Relaxed structures: MnGa2S4

Biaxial strain was applied to a sheet of MnGa2S4 in its plane. Positive strain is tensile. Only the atoms relaxed in the strained cells.

A sheet of MnGa2S4, +0.75% biaxial strain in its plane, spin-polarized, relaxed in PBE (GPAW):
7
Lattice="-3.7596 0 0 1.8798 -3.2559 0 0 0 22.1599" pbc="T T F"
S 0 -2.171 6.482
Ga 0 0 7.465
S 0 0 9.734
Ga 0 -2.171 11.156
S -1.88 -1.085 12.371
Mn -1.88 -1.085 14.801
S 0 -2.171 15.621

A sheet of MnGa2S4, +1.5% biaxial strain in its plane, spin-polarized, relaxed in PBE (GPAW):
7
Lattice="-3.7876 0 0 1.8938 -3.2801 0 0 0 22.1599" pbc="T T F"
S 0 -2.187 6.508
Ga 0 0 7.473
S 0 0 9.745
Ga 0 -2.187 11.158
S -1.894 -1.093 12.363
Mn -1.894 -1.093 14.797
S 0 -2.187 15.586

A sheet of MnGa2S4, +2.25% biaxial strain in its plane, spin-polarized, relaxed in PBE (GPAW):
7
Lattice="-3.8155 0 0 1.9078 -3.3044 0 0 0 22.1599" pbc="T T F"
S 0 -2.203 6.534
Ga 0 0 7.481
S 0 0 9.756
Ga 0 -2.203 11.16
S -1.908 -1.101 12.355
Mn -1.908 -1.101 14.794
S 0 -2.203 15.551
